Orthorhombic Ca3MgS2O2 from first principles

Ca3MgS2O2 was built from Ca3MgO4 (Cmmm) by replacing 50% of the O by S in an ordered pattern.

Structure relaxed by r2SCAN in the program VASP. Also run on that structure: the hybrid HSE06 (VASP). Relaxed separately: PBEsol (VASP).

Computing times, on virtual CPUs of a shared Intel Xeon server
Method | k-points | One run
r2SCAN (VASP) | 5×5×8 | not given
r2SCAN (GPAW) | 5×5×8 | 9.1 min on 8 CPUs
PBEsol (VASP) | 5×5×8 | not given
mBJ (VASP) | 5×5×8 | not given
mTASK (VASP) | 5×5×8 | not given
Hartree-Fock (VASP) | 3×3×4 | not given
HSE06 (VASP) | 3×3×4 | not given
One run is the wall time to compute the 8-atom cell from scratch, at fixed geometry with those k-points, plus any analysis of its bands, orbitals and charges, which differs between methods.

A machine-learned potential finds that this structure, once disturbed, distorts and gains at least 161 meV per atom. The formation energy's elemental references include the S8 molecule.

data_Ca3MgS2O2
_symmetry_space_group_name_H-M 'Cmmm'
_symmetry_Int_Tables_number 65
_cell_length_a 7.602
_cell_length_b 10.01
_cell_length_c 3.799
_cell_angle_alpha 90
_cell_angle_beta 90
_cell_angle_gamma 90
loop_
_atom_site_label
_atom_site_fract_x
_atom_site_fract_y
_atom_site_fract_z
O1 0.2342 0 0.5
S1 0 0.2667 0
Mg1 0 0.5 0
Ca1 0 0 0
Ca2 0.25 0.25 0.5

Property | r2SCAN | HSE06 | PBEsol
Band gap (eV) | 2.91 | 3.72 | 2.33
Formation energy (eV/atom) | −2.350 | n/a | −2.167
Volume per atom (Å³) | 18.07 | n/a | 17.61
Bulk modulus (GPa) | 76 | n/a | 76
Harmonic-mean electron mass (m_e) | 0.449 | n/a | 0.421

In r2SCAN the gap is direct; the valence edge is mainly O p and S p; the conduction edge is mainly Ca d. Hartree-Fock typically makes a semiconductor's gap 5.9 eV too wide. Hartree-Fock in the program VASP disagrees on the band gap, giving 10.92 eV.

At 0 K, PBEsol finds it unstable, with imaginary vibration at the zone centre (down to 210i cm⁻¹).